Relaxed structures: SrAgAs

In SrAgAs, every Ag atom was replaced by Cu, Pd or Au. Each began in the structure of SrAgAs, and the atoms and the lattice relaxed within its symmetry.

SrAgAs (P63/mmc), relaxed in TM (VASP):
{"group": "P6_3/mmc", "cell": {"a": 4.521, "c": 8.197}, "sites": [["Ag", "2c", "1/3", "2/3", 0.25], ["As", "2d", "1/3", "2/3", 0.75], ["Sr", "2a", 0, 0, 0]]}

SrAgAs (P63/mmc), relaxed in PBE0 (VASP):
{"group": "P6_3/mmc", "cell": {"a": 4.543, "c": 8.379}, "sites": [["Ag", "2c", "1/3", "2/3", 0.25], ["As", "2d", "1/3", "2/3", 0.75], ["Sr", "2a", 0, 0, 0]]}

SrCuAs (P63/mmc), relaxed in LDA (GPAW):
{"group": "P6_3/mmc", "cell": {"a": 4.165, "c": 8.391}, "sites": [["As", "2d", "1/3", "2/3", 0.75], ["Cu", "2c", "1/3", "2/3", 0.25], ["Sr", "2a", 0, 0, 0]]}

SrCuAs (P63/mmc), relaxed in TM (VASP):
{"group": "P6_3/mmc", "cell": {"a": 4.228, "c": 8.416}, "sites": [["As", "2d", "1/3", "2/3", 0.75], ["Cu", "2c", "1/3", "2/3", 0.25], ["Sr", "2a", 0, 0, 0]]}

SrPdAs (P63/mmc), relaxed in LDA (GPAW):
{"group": "P6_3/mmc", "cell": {"a": 4.213, "c": 8.76}, "sites": [["As", "2d", "1/3", "2/3", 0.75], ["Pd", "2c", "1/3", "2/3", 0.25], ["Sr", "2a", 0, 0, 0]]}

SrPdAs (P63/mmc), relaxed in TM (VASP):
{"group": "P6_3/mmc", "cell": {"a": 4.269, "c": 8.834}, "sites": [["As", "2d", "1/3", "2/3", 0.75], ["Pd", "2c", "1/3", "2/3", 0.25], ["Sr", "2a", 0, 0, 0]]}

SrAuAs (P63/mmc), relaxed in LDA (GPAW):
{"group": "P6_3/mmc", "cell": {"a": 4.423, "c": 8.3}, "sites": [["As", "2d", "1/3", "2/3", 0.75], ["Au", "2c", "1/3", "2/3", 0.25], ["Sr", "2a", 0, 0, 0]]}

SrAuAs (P63/mmc), relaxed in TM (VASP):
{"group": "P6_3/mmc", "cell": {"a": 4.474, "c": 8.341}, "sites": [["As", "2d", "1/3", "2/3", 0.75], ["Au", "2c", "1/3", "2/3", 0.25], ["Sr", "2a", 0, 0, 0]]}

SrAuAs (P63/mmc), held on the lattice of SrAgAs, relaxed in r2SCAN (VASP):
{"group": "P6_3/mmc", "cell": {"a": 4.537, "c": 8.392}, "sites": [["As", "2d", "1/3", "2/3", 0.75], ["Au", "2c", "1/3", "2/3", 0.25], ["Sr", "2a", 0, 0, 0]]}

SrAuAs (P63/mmc), held on the lattice of SrAgAs, relaxed in PBEsol (VASP):
{"group": "P6_3/mmc", "cell": {"a": 4.491, "c": 8.289}, "sites": [["As", "2d", "1/3", "2/3", 0.75], ["Au", "2c", "1/3", "2/3", 0.25], ["Sr", "2a", 0, 0, 0]]}

SrAuAs (P63/mmc), held on the lattice of SrAgAs, relaxed in LDA (GPAW):
{"group": "P6_3/mmc", "cell": {"a": 4.44, "c": 8.177}, "sites": [["As", "2d", "1/3", "2/3", 0.75], ["Au", "2c", "1/3", "2/3", 0.25], ["Sr", "2a", 0, 0, 0]]}

SrAuAs (P63/mmc), held on the lattice of SrAgAs, relaxed in TM (VASP):
{"group": "P6_3/mmc", "cell": {"a": 4.522, "c": 8.192}, "sites": [["As", "2d", "1/3", "2/3", 0.75], ["Au", "2c", "1/3", "2/3", 0.25], ["Sr", "2a", 0, 0, 0]]}
